Relaxed structures: Sc3Co4Zn

In Sc3Co4Zn, every Zn atom was replaced by Cu or Hg. Each began in the structure of Sc3Co4Zn, and the atoms and the lattice relaxed within its symmetry.

Sc3Co4Zn (R-3m), relaxed in r2SCAN (VASP):
{"group": "R-3m", "cell": {"a": 4.293, "c": 20.963}, "sites": [["Co", "6c", 0, 0, 0.1242], ["Co", "6c", 0, 0, 0.3766], ["Sc", "3a", 0, 0, 0], ["Sc", "6c", 0, 0, 0.2436], ["Zn", "3b", 0, 0, 0.5]]}

Sc3Co4Cu (R-3m), relaxed in PBEsol (VASP):
{"group": "R-3m", "cell": {"a": 4.233, "c": 20.734}, "sites": [["Co", "6c", 0, 0, 0.1237], ["Co", "6c", 0, 0, 0.3774], ["Cu", "3b", 0, 0, 0.5], ["Sc", "3a", 0, 0, 0], ["Sc", "6c", 0, 0, 0.2425]]}

Sc3Co4Hg (R-3m), relaxed in PBEsol (VASP):
{"group": "R-3m", "cell": {"a": 4.337, "c": 21.192}, "sites": [["Co", "6c", 0, 0, 0.1195], ["Co", "6c", 0, 0, 0.3736], ["Hg", "3b", 0, 0, 0.5], ["Sc", "3a", 0, 0, 0], ["Sc", "6c", 0, 0, 0.2453]]}

Sc3Co4Hg (R-3m), held on the lattice of Sc3Co4Zn, relaxed in r2SCAN (VASP):
{"group": "R-3m", "cell": {"a": 4.294, "c": 20.963}, "sites": [["Co", "6c", 0, 0, 0.1195], ["Co", "6c", 0, 0, 0.3732], ["Hg", "3b", 0, 0, 0.5], ["Sc", "3a", 0, 0, 0], ["Sc", "6c", 0, 0, 0.2452]]}

Sc3Co4Hg (R-3m), held on the lattice of Sc3Co4Zn, relaxed in PBEsol (VASP):
{"group": "R-3m", "cell": {"a": 4.257, "c": 20.781}, "sites": [["Co", "6c", 0, 0, 0.1194], ["Co", "6c", 0, 0, 0.3733], ["Hg", "3b", 0, 0, 0.5], ["Sc", "3a", 0, 0, 0], ["Sc", "6c", 0, 0, 0.2453]]}
